Relaxed structures: MgMnO2

One point defect at a time was put into MgMnO2: Mg vacancy; Li interstitial. The perfect cell has 32 atoms. Its lattice was held, and the atoms relaxed.

MgMnO2 (C2/m), spin-polarized, relaxed in r2SCAN:
{"group": "C2/m", "cell": {"a": 5.238, "b": 3.053, "c": 5.33, "beta": 109.18}, "sites": [["Mg", "2a", 0, 0, 0], ["Mn", "2d", 0, 0.5, 0.5], ["O", "4i", 0.2456, 0.5, 0.2345]]}

MgMnO2 (C2/m), spin-polarized, relaxed in PBEsol:
{"group": "C2/m", "cell": {"a": 5.198, "b": 3.048, "c": 5.319, "beta": 109.09}, "sites": [["Mg", "2a", 0, 0, 0], ["Mn", "2d", 0, 0.5, 0.5], ["O", "4i", 0.2461, 0.5, 0.2356]]}

A neutral Mg vacancy in MgMnO2 (C2/m), 32-atom cell, spin-polarized, relaxed in r2SCAN:
31
Lattice="-3.0218 1.7446 -5.032 7.5888 2.6684 -0.0029 1.4835 -7.9063 -0.0029" pbc="T T T"
Mg -1.563 -0.86 -5.029
Mg 0.001 1.758 -5.026
O -1.503 -2.699 -3.89
O 0 -0.025 -3.886
O 1.589 2.628 -3.884
O 3.007 -0.056 -3.828
O 4.58 2.535 -3.769
O 0.211 -5.151 -3.669
O 1.537 -2.721 -3.75
O 4.34 -2.498 -3.662
Mn 4.631 -4.411 -2.615
Mn 6.091 -1.763 -2.571
Mn 1.53 -4.338 -2.524
Mn 3.038 -1.727 -2.524
Mn 1.48 0.899 -2.477
Mn 4.531 0.859 -2.524
Mn 6.059 3.505 -2.524
Mn -0.083 -1.689 -2.432
O 1.486 -5.888 -1.379
O 1.719 -0.985 -1.386
O 2.928 -3.523 -1.298
O 5.957 1.739 -1.278
O 4.467 -6.145 -1.157
O 6.031 -3.507 -1.161
O 4.5 -0.919 -1.22
O 7.534 -0.804 -1.163
Mg 2.99 -5.299 -0.008
Mg 6.089 -5.278 -0.018
Mg 4.536 -2.621 -0.008
Mg 7.575 -2.615 -0.021
Mg 6.092 0.073 -0.008

A neutral Mg vacancy in MgMnO2 (C2/m), 32-atom cell, spin-polarized, relaxed in PBEsol:
31
Lattice="-2.9984 1.7311 -5.0245 7.5497 2.6795 -0.0036 1.4543 -7.878 -0.0036" pbc="T T T"
Mg 0 1.755 -5.017
O -1.503 -2.699 -3.879
O -0.004 -0.02 -3.886
O 1.6 2.624 -3.878
O 1.52 -2.709 -3.752
O 3.005 -0.032 -3.817
O 0.184 -5.14 -3.655
O 4.563 2.526 -3.738
O 4.329 -2.494 -3.638
Mn 4.621 -4.391 -2.628
Mn 6.067 -1.752 -2.59
Mn 1.512 -4.319 -2.521
Mn 3.016 -1.712 -2.521
Mn 1.457 0.909 -2.451
Mn 4.507 0.869 -2.521
Mn 6.03 3.507 -2.521
Mn -0.106 -1.662 -2.414
O 1.464 -5.879 -1.386
O 1.684 -0.966 -1.404
O 2.901 -3.507 -1.29
O 5.914 1.746 -1.303
O 4.421 -6.12 -1.162
O 5.992 -3.481 -1.156
O 4.477 -0.881 -1.224
O 7.48 -0.771 -1.164
Mg 2.966 -5.262 -0.008
Mg 6.034 -5.245 -0.008
Mg 1.446 -2.596 -0.009
Mg 4.499 -2.606 -0.008
Mg 7.527 -2.591 -0.024
Mg 6.038 0.059 -0.008

A neutral Li interstitial in MgMnO2 (C2/m), 32-atom cell, spin-polarized, relaxed in r2SCAN:
33
Lattice="-3.0218 1.7446 -5.032 7.5888 2.6684 -0.0029 1.4835 -7.9063 -0.0029" pbc="T T T"
Mg 3.051 -3.511 -4.987
Mg -1.496 -0.911 -4.984
Mg -0.011 1.769 -4.966
Mg 1.478 -0.858 -4.914
Mg 3.008 1.793 -4.914
Li 6.108 -1.764 -4.275
O -0.005 -5.284 -3.852
O -1.518 -2.688 -3.888
O 4.579 -2.603 -3.891
O 3.001 -5.24 -3.775
O 1.536 -2.628 -3.813
O -0.024 -0.004 -3.772
O 3.014 0.022 -3.787
O 4.571 2.627 -3.813
Mn 1.469 -4.388 -2.474
Mn 4.598 -4.263 -2.498
Mn 7.545 -4.341 -2.477
Mn -0.071 -1.875 -2.495
Mn 3.042 -1.753 -2.46
Mn 1.509 0.891 -2.451
Mn 4.566 0.886 -2.46
Mn 5.908 -1.649 -2.164
O 4.564 -6.137 -1.157
O 1.535 -0.909 -1.154
O 1.506 -6.157 -1.084
O 3.045 -3.47 -1.143
O 6.051 -3.519 -1.087
O 7.599 -0.837 -1.087
O 6.054 1.742 -1.143
O 4.485 -0.827 -1.035
Mg 3.205 -5.161 -0.077
Mg 0.01 -0.22 -0.074
Mg 7.418 -2.52 -0.009

A neutral Li interstitial in MgMnO2 (C2/m), 32-atom cell, spin-polarized, relaxed in PBEsol:
33
Lattice="-2.9984 1.7311 -5.0245 7.5497 2.6795 -0.0036 1.4543 -7.878 -0.0036" pbc="T T T"
Mg 3.021 -3.494 -4.989
Mg -1.489 -0.91 -4.985
Mg -0.012 1.766 -4.955
Mg 1.468 -0.859 -4.879
Mg 3.002 1.798 -4.879
Li 6.085 -1.753 -4.236
O -1.506 -2.687 -3.885
O 4.553 -2.591 -3.889
O -0.002 -5.278 -3.849
O 2.969 -5.21 -3.752
O 1.526 -2.618 -3.814
O 3.009 0.023 -3.772
O 4.554 2.627 -3.814
O -0.029 -0.006 -3.749
Mn 1.437 -4.362 -2.482
Mn 7.474 -4.302 -2.486
Mn 4.562 -4.229 -2.503
Mn -0.082 -1.876 -2.5
Mn 3.053 -1.751 -2.451
Mn 4.566 0.871 -2.451
Mn 1.495 0.897 -2.445
Mn 5.791 -1.584 -2.125
O 4.531 -6.109 -1.179
O 1.53 -0.91 -1.175
O 1.484 -6.135 -1.07
O 6.001 -3.469 -1.121
O 3.022 -3.44 -1.145
O 7.528 -0.823 -1.121
O 6.014 1.742 -1.145
O 4.454 -0.812 -0.992
Mg 3.17 -5.139 -0.097
Mg 0.009 -0.216 -0.094
Mg 7.377 -2.5 -0.025
